Computed properties of Hf2TiMoSi4 (Pmm2)

This crystal was modelled from Hf2TiVSi4 (Pmm2; itself made from TiSi by substitution) by replacing V by Mo.

How was it computed?
VASP relaxed the cell in PBE, with PBE PAW potentials (Si, Ti_sv, Mo_sv, Hf_pv), a 500 eV cutoff, Gaussian smearing of 0.1 eV. A copy was also relaxed with the machine-learned potential MACE-MPA-0 and PBEsol (our DFT code).

Computing times, on virtual CPUs of a shared Intel Xeon (Granite Rapids) server
Method | k-points | One run
PBE (VASP) | 11×5×8 | not given
PBEsol (our DFT code) | 11×5×8 | 1.9 min on 1 CPU
MACE-MPA-0 | n/a | under 1 s on 1 CPU
One run is the wall time to compute the 8-atom cell from scratch, at fixed geometry with those k-points, plus any analysis of its bands, orbitals and charges, which differs between methods.

A machine-learned potential finds that this structure, once disturbed, distorts and gains at least 238 meV per atom. The density of states is a broadened average over interpolated bands, and can be 20% or more from the value at the Fermi level itself.

What does the calculation predict?
Property | PBE | MACE-MPA-0 | PBEsol
Formation energy (eV/atom) | −0.367 | −0.401 | −0.441
Volume per atom (Å³) | 16.33 | 16.38 | 15.71
Density of states at E_F (states/eV per atom) | 0.65 | n/a | 0.60

It has no band gap in PBE.

What is known of its stability?
At 0 K, MACE-MPA-0 finds it unstable, with imaginary vibration in a supercell of 64 atoms (down to 39i cm⁻¹).

Where are the atoms?
The crystal is orthorhombic (Pmm2). Its primitive cell in JSON:
{"lattice_angstrom": [[3.5635, 0.0, 0.0], [0.0, 7.7337, 0.0], [0.0, 0.0, 4.7402]], "species": ["Si", "Si", "Si", "Si", "Ti", "Mo", "Hf", "Hf"], "fractional": [[0.0, 0.7499, 0.5402], [0.0, 0.2501, 0.5402], [0.5, 0.2506, 0.123], [0.5, 0.7494, 0.123], [0.5, 0.5, 0.5427], [0.5, 0.0, 0.5049], [0.0, 0.5, 0.0388], [0.0, 0.0, 0.9931]]}